Relaxed structures: CsAg4Se3

In CsAg4Se3, one Se atom in 12 (4-fold site) was replaced by N, Cl or Br. All runs used one cell of 32 atoms, in which the atoms and the lattice relaxed.

CsAg4Se3 (P4/mmm), relaxed in LDA:
{"group": "P4/mmm", "cell": {"a": 4.24, "c": 10.329}, "sites": [["Ag", "4i", 0, 0.5, 0.1661], ["Cs", "1b", 0, 0, 0.5], ["Se", "1a", 0, 0, 0], ["Se", "2h", 0.5, 0.5, 0.3107]]}

N substituting for Se (4-fold site) in CsAg4Se3 (P4/mmm), 1 in 12, relaxed in LDA:
{"group": "I4mm", "cell": {"a": 8.516, "c": 20.224}, "sites": [["Ag", "8d", 0, 0.2379, 0.6553], ["Ag", "8d", 0, 0.2458, 0.8363], ["Ag", "8d", 0, 0.2496, 0.1721], ["Ag", "8d", 0, 0.2568, 0.327], ["Cs", "8c", 0.2445, 0.2445, 0.5006], ["N", "2a", 0, 0, 0.6258], ["Se", "2a", 0, 0, 0.0972], ["Se", "2a", 0, 0, 0.3969], ["Se", "2a", 0, 0, 0.913], ["Se", "4b", 0, 0.5, 0.0967], ["Se", "4b", 0, 0.5, 0.4058], ["Se", "8c", 0.2419, 0.2419, 0.7492]]}

Cl substituting for Se (4-fold site) in CsAg4Se3 (P4/mmm), 1 in 12, relaxed in LDA:
{"group": "I4mm", "cell": {"a": 8.559, "c": 20.454}, "sites": [["Ag", "8d", 0, 0.2431, 0.1581], ["Ag", "8d", 0, 0.2467, 0.3364], ["Ag", "8d", 0, 0.2539, 0.8281], ["Ag", "8d", 0, 0.2935, 0.682], ["Cl", "2a", 0, 0, 0.6154], ["Cs", "8c", 0.2439, 0.2439, 0.4996], ["Se", "2a", 0, 0, 0.0838], ["Se", "2a", 0, 0, 0.4091], ["Se", "2a", 0, 0, 0.8975], ["Se", "4b", 0, 0.5, 0.0885], ["Se", "4b", 0, 0.5, 0.4038], ["Se", "8c", 0.24, 0.24, 0.2482]]}

Br substituting for Se (4-fold site) in CsAg4Se3 (P4/mmm), 1 in 12, relaxed in LDA:
{"group": "I4mm", "cell": {"a": 8.58, "c": 20.478}, "sites": [["Ag", "8d", 0, 0.2422, 0.157], ["Ag", "8d", 0, 0.2448, 0.3372], ["Ag", "8d", 0, 0.2545, 0.8273], ["Ag", "8d", 0, 0.3028, 0.6847], ["Br", "2a", 0, 0, 0.6169], ["Cs", "8c", 0.2458, 0.2458, 0.4985], ["Se", "2a", 0, 0, 0.083], ["Se", "2a", 0, 0, 0.4108], ["Se", "2a", 0, 0, 0.8956], ["Se", "4b", 0, 0.5, 0.088], ["Se", "4b", 0, 0.5, 0.4029], ["Se", "8c", 0.2378, 0.2378, 0.2484]]}
